Relaxed structures: LaAu9Zn3

One point defect at a time was put into LaAu9Zn3: Zn vacancy (6-fold site); Au vacancy (12-fold site). The perfect cell has 26 atoms. Its lattice was held, and the atoms relaxed.

LaAu9Zn3 (P-1), relaxed in r2SCAN:
{"group": "P-1", "cell": {"a": 5.357, "b": 6.914, "c": 7.238, "alpha": 83.28, "beta": 68.28, "gamma": 71.56}, "sites": [["Au", "1c", 0, 0.5, 0], ["Au", "2i", 0.0414, 0.3315, 0.6447], ["Au", "2i", 0.3114, 0.2152, 0.2185], ["Au", "2i", 0.3134, 0.6687, 0.6448], ["Au", "2i", 0.4702, 0.7843, 0.219], ["La", "1a", 0, 0, 0], ["Zn", "1b", 0, 0, 0.5], ["Zn", "1e", 0.5, 0.5, 0], ["Zn", "1f", 0.5, 0, 0.5]]}

LaAu9Zn3 (P-1), relaxed in PBEsol:
{"group": "P-1", "cell": {"a": 5.291, "b": 6.88, "c": 7.146, "alpha": 83.25, "beta": 68.27, "gamma": 71.48}, "sites": [["Au", "1c", 0, 0.5, 0], ["Au", "2i", 0.038, 0.3357, 0.6429], ["Au", "2i", 0.3086, 0.2145, 0.2183], ["Au", "2i", 0.3185, 0.6647, 0.6429], ["Au", "2i", 0.4734, 0.7847, 0.2188], ["La", "1a", 0, 0, 0], ["Zn", "1b", 0, 0, 0.5], ["Zn", "1e", 0.5, 0.5, 0], ["Zn", "1f", 0.5, 0, 0.5]]}

A neutral Zn vacancy (6-fold site) in LaAu9Zn3 (P-1), 26-atom cell, relaxed in r2SCAN:
25
Lattice="2.6783 -6.7239 0.0029 3.1622 0 6.5619 -7.551 0 6.5503" pbc="T T T"
Zn 1.339 -3.362 0.001
La 0 0 0
Au 2.62 -4.321 2.197
Au -0.015 -2.422 2.182
Zn -3.775 0 3.275
Au -1.062 -0.025 3.253
Au 0.485 -4.361 4.393
Au -2.209 -2.383 4.401
Au 3.246 -5.302 5.025
Au 0.588 -1.457 5.008
Au -2.146 -5.259 5.199
Au -4.814 -1.433 5.213
Zn 1.84 -3.345 6.513
Zn -3.551 -3.379 6.602
Zn -0.855 -3.362 6.558
La -2.194 0 6.556
Au 3.104 -5.291 7.902
Au 0.435 -1.465 7.916
Au -2.299 -5.267 8.107
Au -4.957 -1.422 8.09
Au 0.498 -4.341 8.714
Au -2.195 -2.363 8.722
Au -0.649 -6.699 9.862
Au -1.695 -4.302 10.933
Au -4.33 -2.403 10.919

A neutral Zn vacancy (6-fold site) in LaAu9Zn3 (P-1), 26-atom cell, relaxed in PBEsol:
25
Lattice="2.6453 -6.6384 -0.0022 3.1108 0 6.5217 -7.4704 0 6.5305" pbc="T T T"
Zn 1.323 -3.319 -0.001
La 0 0 0
Au 2.59 -4.249 2.199
Au -0.016 -2.417 2.192
Au -1.037 -0.027 3.221
Zn -3.735 0 3.265
Au 0.459 -4.31 4.341
Au -2.2 -2.358 4.349
Au 3.196 -5.239 4.993
Au 0.562 -1.446 4.984
Au -2.148 -5.187 5.178
Au -4.781 -1.41 5.197
Zn -0.857 -3.319 6.525
Zn 1.801 -3.321 6.469
La -2.18 0 6.526
Zn -3.515 -3.318 6.581
Au 3.067 -5.228 7.853
Au 0.434 -1.452 7.872
Au -2.276 -5.193 8.065
Au -4.91 -1.4 8.057
Au 0.486 -4.281 8.701
Au -2.173 -2.328 8.709
Au -0.677 -6.612 9.829
Au -1.698 -4.221 10.858
Au -4.304 -2.389 10.851

A neutral Au vacancy (12-fold site) in LaAu9Zn3 (P-1), 26-atom cell, relaxed in r2SCAN:
25
Lattice="2.6783 -6.7239 0.0029 3.1622 0 6.5619 -7.551 0 6.5503" pbc="T T T"
Au 2.582 -4.206 2.146
Au 0.191 -2.358 2.073
Zn -1.082 -6.6 3.317
Au -1.056 -0.046 3.257
Au 0.458 -4.362 4.392
Au -2.202 -2.418 4.407
Au 3.255 -5.266 4.998
Au 0.523 -1.467 5.217
Au -4.827 -1.423 5.217
Au -2.152 -5.277 5.293
La 0.469 -6.721 6.588
Zn 1.839 -3.367 6.551
Zn -3.586 -3.303 6.595
Zn -0.889 -3.344 6.626
Au 3.137 -5.295 7.88
Au -2.347 -5.223 8.128
Au 0.4 -1.51 8.077
Au 0.529 -4.344 8.736
Au -2.366 -2.349 8.721
Zn -5.883 -0.413 9.645
Au -0.62 -6.691 9.808
Au -1.654 -4.277 10.92
Au -4.386 -2.372 10.9
La -1.707 -6.696 13.099
Zn -3.03 -3.339 13.052

A neutral Au vacancy (12-fold site) in LaAu9Zn3 (P-1), 26-atom cell, relaxed in PBEsol:
25
Lattice="2.6453 -6.6384 -0.0022 3.1108 0 6.5217 -7.4704 0 6.5305" pbc="T T T"
Au 0.132 -2.372 2.108
Au 2.567 -4.153 2.165
Au -1.047 -0.035 3.236
Zn -1.078 -6.547 3.298
Au 0.432 -4.29 4.333
Au -2.196 -2.39 4.365
Au 3.201 -5.199 4.976
Au -4.792 -1.403 5.198
Au 0.497 -1.449 5.169
Au -2.155 -5.201 5.252
La 0.451 -6.629 6.549
Zn -6.126 -3.286 6.503
Zn 1.801 -3.337 6.501
Zn -0.885 -3.307 6.586
Zn -3.551 -3.246 6.585
Au 3.097 -5.237 7.835
Au 0.406 -1.49 8.005
Au -2.305 -5.143 8.075
Au 0.519 -4.283 8.719
Au -2.313 -2.311 8.709
Zn -5.835 -0.413 9.58
Au -0.642 -6.601 9.774
Au -4.342 -2.358 10.849
Au -1.667 -4.199 10.851
La -1.714 -6.608 13.033
